Relaxed structures: Cu3SbS4

In Cu3SbS4, one Sb atom in 4 was replaced by P, Zr or Hf. All runs used one cell of 32 atoms, in which the atoms and the lattice relaxed.

P substituting for Sb in Cu3SbS4 (I-42m), 1 in 4, relaxed in r2SCAN:
{"group": "I-4m2", "cell": {"a": 7.532, "c": 21.229}, "sites": [["Cu", "4e", 0, 0, 0.2559], ["Cu", "4f", 0, 0.5, 0.5016], ["Cu", "16j", 0.2428, 0.2435, 0.8777], ["P", "2a", 0, 0, 0], ["S", "8i", 0, 0.2313, 0.0568], ["S", "8i", 0, 0.2332, 0.8139], ["S", "8i", 0, 0.2458, 0.3203], ["S", "8i", 0, 0.2614, 0.5661], ["Sb", "2b", 0, 0, 0.5], ["Sb", "2c", 0, 0.5, 0.25], ["Sb", "2d", 0, 0.5, 0.75]]}

P substituting for Sb in Cu3SbS4 (I-42m), 1 in 4, relaxed in PBEsol:
{"group": "I-4m2", "cell": {"a": 7.473, "c": 21.064}, "sites": [["Cu", "4e", 0, 0, 0.2562], ["Cu", "4f", 0, 0.5, 0.5008], ["Cu", "16j", 0.2428, 0.2435, 0.8777], ["P", "2a", 0, 0, 0], ["S", "8i", 0, 0.2284, 0.8145], ["S", "8i", 0, 0.2351, 0.0576], ["S", "8i", 0, 0.2422, 0.3214], ["S", "8i", 0, 0.2658, 0.5669], ["Sb", "2b", 0, 0, 0.5], ["Sb", "2c", 0, 0.5, 0.25], ["Sb", "2d", 0, 0.5, 0.75]]}

Zr substituting for Sb in Cu3SbS4 (I-42m), 1 in 4, relaxed in r2SCAN:
{"group": "I-4m2", "cell": {"a": 7.591, "c": 21.475}, "sites": [["Cu", "4e", 0, 0, 0.2484], ["Cu", "4f", 0, 0.5, 0.5011], ["Cu", "16j", 0.2489, 0.2504, 0.3755], ["S", "8i", 0, 0.2368, 0.3148], ["S", "8i", 0, 0.2394, 0.8167], ["S", "8i", 0, 0.2616, 0.5663], ["S", "8i", 0, 0.262, 0.0654], ["Sb", "2b", 0, 0, 0.5], ["Sb", "2c", 0, 0.5, 0.25], ["Sb", "2d", 0, 0.5, 0.75], ["Zr", "2a", 0, 0, 0]]}

Zr substituting for Sb in Cu3SbS4 (I-42m), 1 in 4, relaxed in PBEsol:
{"group": "I-4m2", "cell": {"a": 7.536, "c": 21.257}, "sites": [["Cu", "4e", 0, 0, 0.2487], ["Cu", "4f", 0, 0.5, 0.5011], ["Cu", "16j", 0.2491, 0.2505, 0.3755], ["S", "8i", 0, 0.2329, 0.3161], ["S", "8i", 0, 0.2349, 0.8175], ["S", "8i", 0, 0.2638, 0.0655], ["S", "8i", 0, 0.2655, 0.5672], ["Sb", "2b", 0, 0, 0.5], ["Sb", "2c", 0, 0.5, 0.25], ["Sb", "2d", 0, 0.5, 0.75], ["Zr", "2a", 0, 0, 0]]}

Hf substituting for Sb in Cu3SbS4 (I-42m), 1 in 4, relaxed in r2SCAN:
{"group": "I-4m2", "cell": {"a": 7.587, "c": 21.46}, "sites": [["Cu", "4e", 0, 0, 0.2489], ["Cu", "4f", 0, 0.5, 0.5014], ["Cu", "16j", 0.2494, 0.2505, 0.1244], ["Hf", "2a", 0, 0, 0], ["S", "8i", 0, 0.2374, 0.3152], ["S", "8i", 0, 0.2389, 0.8165], ["S", "8i", 0, 0.2597, 0.0645], ["S", "8i", 0, 0.2616, 0.5664], ["Sb", "2b", 0, 0, 0.5], ["Sb", "2c", 0, 0.5, 0.25], ["Sb", "2d", 0, 0.5, 0.75]]}

Hf substituting for Sb in Cu3SbS4 (I-42m), 1 in 4, relaxed in PBEsol:
{"group": "I-4m2", "cell": {"a": 7.532, "c": 21.25}, "sites": [["Cu", "4e", 0, 0, 0.2491], ["Cu", "4f", 0, 0.5, 0.5014], ["Cu", "16j", 0.2493, 0.2504, 0.1244], ["Hf", "2a", 0, 0, 0], ["S", "8i", 0, 0.2335, 0.3164], ["S", "8i", 0, 0.2345, 0.8173], ["S", "8i", 0, 0.2618, 0.0648], ["S", "8i", 0, 0.2654, 0.5672], ["Sb", "2b", 0, 0, 0.5], ["Sb", "2c", 0, 0.5, 0.25], ["Sb", "2d", 0, 0.5, 0.75]]}
